Relaxed structures: LiScSn2O6

A uniaxial stress strained LiScSn2O6 along [0001]. Positive strain is tensile. The atoms and the rest of the lattice relaxed, so that the only stress is the imposed one.

LiScSn2O6 (R3), relaxed in HSE06 (our DFT code):
{"group": "R3", "cell": {"a": 5.293, "c": 14.122}, "sites": [["Li", "3a", 0, 0, 0.9991], ["O", "9b", 0.0167, 0.3165, 0.8718], ["O", "9b", 0.0223, 0.7175, 0.3764], ["Sc", "3a", 0, 0, 0.4848], ["Sn", "3a", 0, 0, 0.2762], ["Sn", "3a", 0, 0, 0.7766]]}

LiScSn2O6 (R3), relaxed in N12 (VASP):
{"group": "R3", "cell": {"a": 5.281, "c": 14.09}, "sites": [["Li", "3a", 0, 0, 0.9982], ["O", "9b", 0.0137, 0.3149, 0.872], ["O", "9b", 0.0185, 0.7158, 0.3767], ["Sc", "3a", 0, 0, 0.4852], ["Sn", "3a", 0, 0, 0.276], ["Sn", "3a", 0, 0, 0.7758]]}

LiScSn2O6 (R3), relaxed in r2SCAN+rVV10 (our DFT code):
{"group": "R3", "cell": {"a": 5.289, "c": 14.074}, "sites": [["Li", "3a", 0, 0, 0.0041], ["O", "9b", 0.0346, 0.3528, 0.7939], ["O", "9b", 0.0475, 0.685, 0.2902], ["Sc", "3a", 0, 0, 0.5141], ["Sn", "3a", 0, 0, 0.2242], ["Sn", "3a", 0, 0, 0.7236]]}

LiScSn2O6 (R3), relaxed in ωB97X (VASP):
{"group": "R3", "cell": {"a": 5.324, "c": 14.197}, "sites": [["Li", "3a", 0, 0, 0.9987], ["O", "9b", 0.0335, 0.3484, 0.7954], ["O", "9b", 0.0535, 0.6924, 0.2904], ["Sc", "3a", 0, 0, 0.5151], ["Sn", "3a", 0, 0, 0.2234], ["Sn", "3a", 0, 0, 0.7241]]}

LiScSn2O6 (R3), relaxed in LDA (SIESTA):
{"group": "R3", "cell": {"a": 5.291, "c": 14.003}, "sites": [["Li", "3a", 0, 0, 0.0089], ["O", "9b", 0.0327, 0.3612, 0.7918], ["O", "9b", 0.0429, 0.6735, 0.2888], ["Sc", "3a", 0, 0, 0.5141], ["Sn", "3a", 0, 0, 0.2276], ["Sn", "3a", 0, 0, 0.726]]}

LiScSn2O6 (R3), -2.4% uniaxial strain along [0001], relaxed in HSE06 (our DFT code):
{"group": "R3", "cell": {"a": 5.325, "c": 13.785}, "sites": [["Li", "3a", 0, 0, 0.9981], ["O", "9b", 0.0161, 0.3147, 0.8723], ["O", "9b", 0.022, 0.7177, 0.3763], ["Sc", "3a", 0, 0, 0.4866], ["Sn", "3a", 0, 0, 0.275], ["Sn", "3a", 0, 0, 0.7757]]}

LiScSn2O6 (R3), -2.4% uniaxial strain along [0001], relaxed in PBEsol (our DFT code):
{"group": "R3", "cell": {"a": 5.339, "c": 13.779}, "sites": [["Li", "3a", 0, 0, 0.9957], ["O", "9b", 0.0121, 0.3112, 0.8732], ["O", "9b", 0.0166, 0.715, 0.3768], ["Sc", "3a", 0, 0, 0.4872], ["Sn", "3a", 0, 0, 0.2744], ["Sn", "3a", 0, 0, 0.7744]]}

LiScSn2O6 (R3), -2.4% uniaxial strain along [0001], relaxed in r2SCAN (our DFT code):
{"group": "R3", "cell": {"a": 5.335, "c": 13.787}, "sites": [["Li", "3a", 0, 0, 0.0034], ["O", "9b", 0.0354, 0.3533, 0.7939], ["O", "9b", 0.0496, 0.6866, 0.2903], ["Sc", "3a", 0, 0, 0.5126], ["Sn", "3a", 0, 0, 0.2248], ["Sn", "3a", 0, 0, 0.7249]]}

LiScSn2O6 (R3), -2.4% uniaxial strain along [0001], relaxed in N12 (VASP):
{"group": "R3", "cell": {"a": 5.314, "c": 13.752}, "sites": [["Li", "3a", 0, 0, 0.0026], ["O", "9b", 0.0334, 0.3535, 0.7942], ["O", "9b", 0.0494, 0.6849, 0.29], ["Sc", "3a", 0, 0, 0.513], ["Sn", "3a", 0, 0, 0.2251], ["Sn", "3a", 0, 0, 0.7252]]}

LiScSn2O6 (R3), -2.4% uniaxial strain along [0001], relaxed in r2SCAN+rVV10 (our DFT code):
{"group": "R3", "cell": {"a": 5.322, "c": 13.737}, "sites": [["Li", "3a", 0, 0, 0.9958], ["O", "9b", 0.0147, 0.3123, 0.8731], ["O", "9b", 0.0181, 0.7146, 0.3763], ["Sc", "3a", 0, 0, 0.4878], ["Sn", "3a", 0, 0, 0.275], ["Sn", "3a", 0, 0, 0.7748]]}

LiScSn2O6 (R3), -1.2% uniaxial strain along [0001], relaxed in HSE06 (our DFT code):
{"group": "R3", "cell": {"a": 5.308, "c": 13.954}, "sites": [["Li", "3a", 0, 0, 0.9985], ["O", "9b", 0.0164, 0.3156, 0.8721], ["O", "9b", 0.0221, 0.7176, 0.3764], ["Sc", "3a", 0, 0, 0.4857], ["Sn", "3a", 0, 0, 0.2756], ["Sn", "3a", 0, 0, 0.7761]]}

LiScSn2O6 (R3), -1.2% uniaxial strain along [0001], relaxed in PBEsol (our DFT code):
{"group": "R3", "cell": {"a": 5.322, "c": 13.948}, "sites": [["Li", "3a", 0, 0, 0.9958], ["O", "9b", 0.0124, 0.312, 0.873], ["O", "9b", 0.0167, 0.7148, 0.3768], ["Sc", "3a", 0, 0, 0.4863], ["Sn", "3a", 0, 0, 0.2751], ["Sn", "3a", 0, 0, 0.7749]]}

LiScSn2O6 (R3), -1.2% uniaxial strain along [0001], relaxed in r2SCAN (our DFT code):
{"group": "R3", "cell": {"a": 5.319, "c": 13.956}, "sites": [["Li", "3a", 0, 0, 0.9966], ["O", "9b", 0.0155, 0.3141, 0.8726], ["O", "9b", 0.0201, 0.716, 0.3764], ["Sc", "3a", 0, 0, 0.4865], ["Sn", "3a", 0, 0, 0.2758], ["Sn", "3a", 0, 0, 0.7757]]}

LiScSn2O6 (R3), -1.2% uniaxial strain along [0001], relaxed in N12 (VASP):
{"group": "R3", "cell": {"a": 5.297, "c": 13.921}, "sites": [["Li", "3a", 0, 0, 0.0024], ["O", "9b", 0.0328, 0.3527, 0.7944], ["O", "9b", 0.0493, 0.685, 0.29], ["Sc", "3a", 0, 0, 0.5139], ["Sn", "3a", 0, 0, 0.2246], ["Sn", "3a", 0, 0, 0.7246]]}

LiScSn2O6 (R3), -1.2% uniaxial strain along [0001], relaxed in r2SCAN+rVV10 (our DFT code):
{"group": "R3", "cell": {"a": 5.305, "c": 13.906}, "sites": [["Li", "3a", 0, 0, 0.9958], ["O", "9b", 0.0149, 0.313, 0.8729], ["O", "9b", 0.0182, 0.7144, 0.3764], ["Sc", "3a", 0, 0, 0.4868], ["Sn", "3a", 0, 0, 0.2757], ["Sn", "3a", 0, 0, 0.7753]]}

LiScSn2O6 (R3), +1.2% uniaxial strain along [0001], relaxed in HSE06 (our DFT code):
{"group": "R3", "cell": {"a": 5.277, "c": 14.293}, "sites": [["Li", "3a", 0, 0, 0.9999], ["O", "9b", 0.0328, 0.3491, 0.7952], ["O", "9b", 0.0507, 0.6891, 0.2902], ["Sc", "3a", 0, 0, 0.5161], ["Sn", "3a", 0, 0, 0.223], ["Sn", "3a", 0, 0, 0.7233]]}

LiScSn2O6 (R3), +1.2% uniaxial strain along [0001], relaxed in PBEsol (our DFT code):
{"group": "R3", "cell": {"a": 5.29, "c": 14.287}, "sites": [["Li", "3a", 0, 0, 0.9965], ["O", "9b", 0.0128, 0.3138, 0.8725], ["O", "9b", 0.017, 0.7145, 0.3769], ["Sc", "3a", 0, 0, 0.4845], ["Sn", "3a", 0, 0, 0.2764], ["Sn", "3a", 0, 0, 0.7758]]}

LiScSn2O6 (R3), +1.2% uniaxial strain along [0001], relaxed in r2SCAN (our DFT code):
{"group": "R3", "cell": {"a": 5.286, "c": 14.295}, "sites": [["Li", "3a", 0, 0, 0.9975], ["O", "9b", 0.016, 0.3158, 0.8721], ["O", "9b", 0.0203, 0.7157, 0.3765], ["Sc", "3a", 0, 0, 0.4847], ["Sn", "3a", 0, 0, 0.2769], ["Sn", "3a", 0, 0, 0.7765]]}

LiScSn2O6 (R3), +1.2% uniaxial strain along [0001], relaxed in N12 (VASP):
{"group": "R3", "cell": {"a": 5.266, "c": 14.259}, "sites": [["Li", "3a", 0, 0, 0.9989], ["O", "9b", 0.0139, 0.3158, 0.8717], ["O", "9b", 0.0187, 0.7157, 0.3768], ["Sc", "3a", 0, 0, 0.4843], ["Sn", "3a", 0, 0, 0.2765], ["Sn", "3a", 0, 0, 0.7763]]}

LiScSn2O6 (R3), +1.2% uniaxial strain along [0001], relaxed in r2SCAN+rVV10 (our DFT code):
{"group": "R3", "cell": {"a": 5.273, "c": 14.244}, "sites": [["Li", "3a", 0, 0, 0.0038], ["O", "9b", 0.0339, 0.3519, 0.7941], ["O", "9b", 0.0474, 0.6851, 0.2901], ["Sc", "3a", 0, 0, 0.515], ["Sn", "3a", 0, 0, 0.2238], ["Sn", "3a", 0, 0, 0.723]]}

LiScSn2O6 (R3), +2.4% uniaxial strain along [0001], relaxed in HSE06 (our DFT code):
{"group": "R3", "cell": {"a": 5.262, "c": 14.463}, "sites": [["Li", "3a", 0, 0, 0.9984], ["O", "9b", 0.032, 0.348, 0.7956], ["O", "9b", 0.0506, 0.6894, 0.2903], ["Sc", "3a", 0, 0, 0.517], ["Sn", "3a", 0, 0, 0.2226], ["Sn", "3a", 0, 0, 0.7229]]}

LiScSn2O6 (R3), +2.4% uniaxial strain along [0001], relaxed in PBEsol (our DFT code):
{"group": "R3", "cell": {"a": 5.275, "c": 14.457}, "sites": [["Li", "3a", 0, 0, 0.9973], ["O", "9b", 0.0131, 0.3149, 0.8722], ["O", "9b", 0.0172, 0.7144, 0.3769], ["Sc", "3a", 0, 0, 0.4837], ["Sn", "3a", 0, 0, 0.2769], ["Sn", "3a", 0, 0, 0.7763]]}

LiScSn2O6 (R3), +2.4% uniaxial strain along [0001], relaxed in r2SCAN (our DFT code):
{"group": "R3", "cell": {"a": 5.271, "c": 14.465}, "sites": [["Li", "3a", 0, 0, 0.0017], ["O", "9b", 0.0327, 0.3498, 0.7949], ["O", "9b", 0.0489, 0.6872, 0.2901], ["Sc", "3a", 0, 0, 0.5162], ["Sn", "3a", 0, 0, 0.223], ["Sn", "3a", 0, 0, 0.7226]]}

LiScSn2O6 (R3), +2.4% uniaxial strain along [0001], relaxed in N12 (VASP):
{"group": "R3", "cell": {"a": 5.251, "c": 14.428}, "sites": [["Li", "3a", 0, 0, 0.0001], ["O", "9b", 0.0143, 0.317, 0.8713], ["O", "9b", 0.019, 0.7157, 0.3767], ["Sc", "3a", 0, 0, 0.4835], ["Sn", "3a", 0, 0, 0.277], ["Sn", "3a", 0, 0, 0.7767]]}

LiScSn2O6 (R3), +2.4% uniaxial strain along [0001], relaxed in r2SCAN+rVV10 (our DFT code):
{"group": "R3", "cell": {"a": 5.257, "c": 14.413}, "sites": [["Li", "3a", 0, 0, 0.9967], ["O", "9b", 0.0156, 0.3157, 0.8723], ["O", "9b", 0.0186, 0.7139, 0.3766], ["Sc", "3a", 0, 0, 0.4842], ["Sn", "3a", 0, 0, 0.2775], ["Sn", "3a", 0, 0, 0.7766]]}

LiScSn2O6 (R3), +2.4% uniaxial strain along [0001], relaxed in ωB97X (VASP):
{"group": "R3", "cell": {"a": 5.294, "c": 14.538}, "sites": [["Li", "3a", 0, 0, 0.0032], ["O", "9b", 0.0132, 0.3656, 0.5373], ["O", "9b", 0.0261, 0.72, 0.3763], ["Sc", "3a", 0, 0, 0.4832], ["Sn", "3a", 0, 0, 0.2768], ["Sn", "3a", 0, 0, 0.7773]]}

LiScSn2O6 (R3), +2.4% uniaxial strain along [0001], relaxed in LDA (SIESTA):
{"group": "R3", "cell": {"a": 5.26, "c": 14.339}, "sites": [["Li", "3a", 0, 0, 0.9914], ["O", "9b", 0.0054, 0.3073, 0.8743], ["O", "9b", 0.007, 0.7092, 0.378], ["Sc", "3a", 0, 0, 0.4844], ["Sn", "3a", 0, 0, 0.2754], ["Sn", "3a", 0, 0, 0.7734]]}

LiScSn2O6 (R3), +2.4% uniaxial strain along [0001], other dimensions held, relaxed in HSE06 (our DFT code):
{"group": "R3", "cell": {"a": 5.293, "c": 14.463}, "sites": [["Li", "3a", 0, 0, 0.9969], ["O", "9b", 0.0317, 0.347, 0.796], ["O", "9b", 0.0529, 0.6917, 0.2902], ["Sc", "3a", 0, 0, 0.5171], ["Sn", "3a", 0, 0, 0.2225], ["Sn", "3a", 0, 0, 0.7232]]}

LiScSn2O6 (R3), +2.4% uniaxial strain along [0001], other dimensions held, relaxed in PBEsol (our DFT code):
{"group": "R3", "cell": {"a": 5.306, "c": 14.457}, "sites": [["Li", "3a", 0, 0, 0.9987], ["O", "9b", 0.0137, 0.3158, 0.8718], ["O", "9b", 0.0195, 0.7167, 0.3769], ["Sc", "3a", 0, 0, 0.4836], ["Sn", "3a", 0, 0, 0.2766], ["Sn", "3a", 0, 0, 0.7764]]}

LiScSn2O6 (R3), +2.4% uniaxial strain along [0001], other dimensions held, relaxed in r2SCAN (our DFT code):
{"group": "R3", "cell": {"a": 5.302, "c": 14.465}, "sites": [["Li", "3a", 0, 0, 0.9998], ["O", "9b", 0.0156, 0.3658, 0.538], ["O", "9b", 0.0228, 0.7179, 0.3765], ["Sc", "3a", 0, 0, 0.4838], ["Sn", "3a", 0, 0, 0.2771], ["Sn", "3a", 0, 0, 0.7771]]}

LiScSn2O6 (R3), +2.4% uniaxial strain along [0001], other dimensions held, relaxed in N12 (VASP):
{"group": "R3", "cell": {"a": 5.281, "c": 14.428}, "sites": [["Li", "3a", 0, 0, 0.998], ["O", "9b", 0.0303, 0.3486, 0.7959], ["O", "9b", 0.0512, 0.6878, 0.2899], ["Sc", "3a", 0, 0, 0.5166], ["Sn", "3a", 0, 0, 0.2231], ["Sn", "3a", 0, 0, 0.7234]]}

LiScSn2O6 (R3), +2.4% uniaxial strain along [0001], other dimensions held, relaxed in r2SCAN+rVV10 (our DFT code):
{"group": "R3", "cell": {"a": 5.289, "c": 14.413}, "sites": [["Li", "3a", 0, 0, 0.9981], ["O", "9b", 0.0162, 0.3166, 0.8719], ["O", "9b", 0.021, 0.7163, 0.3766], ["Sc", "3a", 0, 0, 0.4842], ["Sn", "3a", 0, 0, 0.2771], ["Sn", "3a", 0, 0, 0.7768]]}
